Relaxed structures: W6Fe7

In W6Fe7, every Fe atom was replaced by Cu, Ru or Os. Each began in the structure of W6Fe7, and the atoms and the lattice relaxed within its symmetry.

W6Fe7 (R-3m), spin-polarized, relaxed in PBEsol (doubtful):
{"group": "R-3m", "cell": {"a": 4.693, "c": 25.631}, "sites": [["Fe", "3a", 0, 0, 0], ["Fe", "18h", 0.0025, 0.5012, 0.409], ["W", "6c", 0, 0, 0.1648], ["W", "6c", 0, 0, 0.3478], ["W", "6c", 0, 0, 0.4506]]}

W6Fe7 (R-3m), spin-polarized, relaxed in r2SCAN (doubtful):
{"group": "R-3m", "cell": {"a": 4.777, "c": 26.174}, "sites": [["Fe", "3a", 0, 0, 0], ["Fe", "18h", 0.0025, 0.5012, 0.4094], ["W", "6c", 0, 0, 0.1682], ["W", "6c", 0, 0, 0.3484], ["W", "6c", 0, 0, 0.4523]]}

W6Ru7 (R-3m), unstable to distortion according to a learned potential, relaxed in r2SCAN:
{"group": "R-3m", "cell": {"a": 5.027, "c": 26.51}, "sites": [["Ru", "3a", 0, 0, 0], ["Ru", "18h", 0.0078, 0.5039, 0.4114], ["W", "6c", 0, 0, 0.1635], ["W", "6c", 0, 0, 0.3503], ["W", "6c", 0, 0, 0.4526]]}

W6Os7 (R-3m), unstable to distortion according to a learned potential, relaxed in r2SCAN:
{"group": "R-3m", "cell": {"a": 5.079, "c": 26.74}, "sites": [["Os", "3a", 0, 0, 0], ["Os", "18h", 0.0078, 0.5039, 0.4118], ["W", "6c", 0, 0, 0.1637], ["W", "6c", 0, 0, 0.3501], ["W", "6c", 0, 0, 0.4527]]}

W6Os7 (R-3m), held on the lattice of W6Fe7, relaxed in PBEsol:
{"group": "R-3m", "cell": {"a": 4.693, "c": 25.63}, "sites": [["Os", "3a", 0, 0, 0], ["Os", "18h", 0.0052, 0.5026, 0.4115], ["W", "6c", 0, 0, 0.1649], ["W", "6c", 0, 0, 0.3502], ["W", "6c", 0, 0, 0.454]]}

W6Os7 (R-3m), held on the lattice of W6Fe7, relaxed in r2SCAN:
{"group": "R-3m", "cell": {"a": 4.777, "c": 26.175}, "sites": [["Os", "3a", 0, 0, 0], ["Os", "18h", 0.0054, 0.5027, 0.4115], ["W", "6c", 0, 0, 0.1645], ["W", "6c", 0, 0, 0.3502], ["W", "6c", 0, 0, 0.4538]]}
